Relaxed structures: Fe2NiGa

Superlattices of Fe2NiGa and Fe2NiAl were built with (001) interfaces. Each has n planes of Ga and then n of Al, and n was varied. Each stands free: its atoms and lattice relaxed, so the two kinds of layer share one in-plane lattice. The two pure crystals are given unstrained, in the same structure.

Fe2NiGa (F-43m), spin-polarized, relaxed in LDA (GPAW):
{"group": "F-43m", "cell": {"a": 5.606}, "sites": [["Fe", "4a", 0, 0, 0], ["Fe", "4c", 0.25, 0.25, 0.25], ["Ga", "4d", 0.25, 0.25, 0.75], ["Ni", "4b", 0, 0, 0.5]]}

Fe2NiGa (F-43m), spin-polarized, relaxed in MS-PBEl (VASP):
{"group": "F-43m", "cell": {"a": 5.707}, "sites": [["Fe", "4a", 0, 0, 0], ["Fe", "4c", 0.25, 0.25, 0.25], ["Ga", "4d", 0.25, 0.25, 0.75], ["Ni", "4b", 0, 0, 0.5]]}

Fe2NiGa (F-43m), spin-polarized, relaxed in TPSS (VASP):
{"group": "F-43m", "cell": {"a": 5.696}, "sites": [["Fe", "4a", 0, 0, 0], ["Fe", "4c", 0.25, 0.25, 0.25], ["Ga", "4d", 0.25, 0.25, 0.75], ["Ni", "4b", 0, 0, 0.5]]}

Fe4Ni2AlGa (P-4m2), 1 + 1 superlattice, spin-polarized, relaxed in MS-PBEl (VASP):
{"group": "P-4m2", "cell": {"a": 4.037, "c": 5.695}, "sites": [["Al", "1b", 0.5, 0.5, 0], ["Fe", "1a", 0, 0, 0], ["Fe", "1c", 0.5, 0.5, 0.5], ["Fe", "2g", 0, 0.5, 0.2505], ["Ga", "1d", 0, 0, 0.5], ["Ni", "2g", 0, 0.5, 0.7512]]}

Fe4Ni2AlGa (P-4m2), 1 + 1 superlattice, spin-polarized, relaxed in TPSS (VASP):
{"group": "P-4m2", "cell": {"a": 4.023, "c": 5.697}, "sites": [["Al", "1b", 0.5, 0.5, 0], ["Fe", "1a", 0, 0, 0], ["Fe", "1c", 0.5, 0.5, 0.5], ["Fe", "2g", 0, 0.5, 0.2502], ["Ga", "1d", 0, 0, 0.5], ["Ni", "2g", 0, 0.5, 0.7508]]}

Fe4Ni2AlGa (P-4m2), 2 + 2 superlattice, spin-polarized, relaxed in PBEsol (VASP):
{"group": "P-4m2", "cell": {"a": 4.01, "c": 11.289}, "sites": [["Al", "2g", 0, 0.5, 0.8753], ["Fe", "1b", 0.5, 0.5, 0], ["Fe", "1c", 0.5, 0.5, 0.5], ["Fe", "2e", 0, 0, 0.2497], ["Fe", "2g", 0, 0.5, 0.1249], ["Fe", "2g", 0, 0.5, 0.6252], ["Ga", "2g", 0, 0.5, 0.3748], ["Ni", "1a", 0, 0, 0], ["Ni", "1d", 0, 0, 0.5], ["Ni", "2f", 0.5, 0.5, 0.2493]]}

Fe4Ni2AlGa (P-4m2), 2 + 2 superlattice, spin-polarized, relaxed in TPSS (VASP):
{"group": "P-4m2", "cell": {"a": 4.029, "c": 11.362}, "sites": [["Al", "2g", 0, 0.5, 0.8752], ["Fe", "1b", 0.5, 0.5, 0], ["Fe", "1c", 0.5, 0.5, 0.5], ["Fe", "2e", 0, 0, 0.2498], ["Fe", "2g", 0, 0.5, 0.1249], ["Fe", "2g", 0, 0.5, 0.6251], ["Ga", "2g", 0, 0.5, 0.3748], ["Ni", "1a", 0, 0, 0], ["Ni", "1d", 0, 0, 0.5], ["Ni", "2f", 0.5, 0.5, 0.2493]]}

Fe2NiAl (F-43m), spin-polarized, relaxed in TPSS (VASP):
{"group": "F-43m", "cell": {"a": 5.689}, "sites": [["Al", "4d", 0.25, 0.25, 0.75], ["Fe", "4a", 0, 0, 0], ["Fe", "4c", 0.25, 0.25, 0.25], ["Ni", "4b", 0, 0, 0.5]]}
